Relaxed structures: CoFeN2

Biaxial strain was applied to CoFeN2 in the (001) plane. Positive strain is tensile. The atoms and the rest of the lattice relaxed, so that the only stress is the imposed one.

CoFeN2 (P-4m2), +0.8% biaxial strain in the (001) plane, relaxed in PBEsol (VASP):
{"group": "P-4m2", "cell": {"a": 2.981, "c": 4.164}, "sites": [["Co", "1a", 0, 0, 0], ["Fe", "1c", 0.5, 0.5, 0.5], ["N", "2g", 0, 0.5, 0.2563]]}

CoFeN2 (P-4m2), +1.6% biaxial strain in the (001) plane, relaxed in PBEsol (VASP):
{"group": "P-4m2", "cell": {"a": 3.004, "c": 4.119}, "sites": [["Co", "1a", 0, 0, 0], ["Fe", "1c", 0.5, 0.5, 0.5], ["N", "2g", 0, 0.5, 0.2563]]}

CoFeN2 (P-4m2), +2.4% biaxial strain in the (001) plane, relaxed in PBEsol (VASP):
{"group": "P-4m2", "cell": {"a": 3.028, "c": 4.074}, "sites": [["Co", "1a", 0, 0, 0], ["Fe", "1c", 0.5, 0.5, 0.5], ["N", "2g", 0, 0.5, 0.2562]]}

CoFeN2 (P-4m2), +2.4% biaxial strain in the (001) plane, other dimensions held, relaxed in PBEsol (VASP):
{"group": "P-4m2", "cell": {"a": 3.028, "c": 4.209}, "sites": [["Co", "1a", 0, 0, 0], ["Fe", "1c", 0.5, 0.5, 0.5], ["N", "2g", 0, 0.5, 0.257]]}
